Relaxed structures: BaSrTi2O6

One point defect at a time was put into BaSrTi2O6: O vacancy (site 2 of 4); O interstitial. The perfect cell has 30 atoms. Its lattice was held, and the atoms relaxed.

BaSrTi2O6 (Amm2), relaxed in PBE (VASP):
{"group": "Amm2", "cell": {"a": 3.957, "b": 7.919, "c": 8.254}, "sites": [["Ba", "2b", 0.5, 0, 0.4589], ["O", "2a", 0, 0, 0.2234], ["O", "2a", 0, 0, 0.7195], ["O", "4d", 0, 0.24, 0.9766], ["O", "4e", 0.5, 0.2476, 0.7218], ["Sr", "2b", 0.5, 0, 0.9447], ["Ti", "4d", 0, 0.2476, 0.1983]]}

A neutral O vacancy (site 2 of 4) in BaSrTi2O6 (Amm2), 30-atom cell, spin-polarized, relaxed in PBE (VASP):
29
Lattice="3.9575 -3.9597 4.1271 -3.9575 3.9597 4.1271 -3.9575 -7.9193 0" pbc="T T T"
Ti 0.006 -1.98 1.642
Ti -3.837 -5.949 1.673
O -1.979 -5.913 1.834
O -4.083 -4.01 1.809
O 0.013 -3.969 1.805
O -1.98 -2.07 1.834
O -0.084 0.022 1.815
Sr -1.979 -3.961 3.708
Sr 1.97 -3.966 3.695
Sr -5.928 -3.912 3.735
Ba -1.976 -7.912 3.789
Ba -1.979 -0.012 3.797
O -0.066 -9.972 3.949
O -4.007 -5.875 3.88
O 0.012 -5.869 3.918
O -3.969 -2.055 3.909
O -3.921 2.043 3.888
O 0.083 -2.055 3.955
Ti -3.963 -5.899 5.763
Ti 0 -5.913 5.79
Ti -3.958 -1.985 5.785
Ti -0.12 -1.982 5.8
O -3.847 -7.965 5.941
O -1.982 -5.886 5.922
O -3.976 -3.958 5.935
O -1.979 -1.974 5.946
O -1.975 1.952 5.937
O 0.102 -3.931 5.953
Ba -1.98 -3.953 7.916

A neutral O interstitial in BaSrTi2O6 (Amm2), 30-atom cell, relaxed in PBE (VASP):
31
Lattice="3.9575 -3.9597 4.1271 -3.9575 3.9597 4.1271 -3.9575 -7.9193 0" pbc="T T T"
O 0.023 -3.982 1.473
Ti -3.869 -5.835 1.642
O -3.916 -7.863 1.733
Ti 0.112 -1.854 1.691
O -1.942 -5.887 1.804
O -3.904 -3.916 1.797
O -1.936 -1.884 1.772
O 0.034 -2.811 3.405
Sr -2.077 -3.955 3.732
Ba -1.847 -7.776 3.802
Sr 2.169 -3.902 3.848
Sr -5.813 -3.817 3.753
Ba -1.913 0.101 3.82
O 0.03 -9.865 3.922
O -3.892 -5.85 3.938
O 0.044 -5.762 3.922
O -3.882 -2.08 3.875
O -3.902 2.115 3.887
O 0.101 -1.541 4.112
Ti -3.851 -1.851 5.73
Ti -3.865 -5.814 5.793
Ti 0.102 -5.764 5.768
O -5.904 -5.874 5.926
O -3.913 -3.929 5.923
O -1.924 -9.821 6.017
O -1.934 -5.885 5.955
O 0.055 -3.865 5.987
O -1.935 -1.902 5.984
O -3.904 -7.845 6.054
Ti 0.104 -1.835 6.09
Ba -1.949 -3.88 7.914
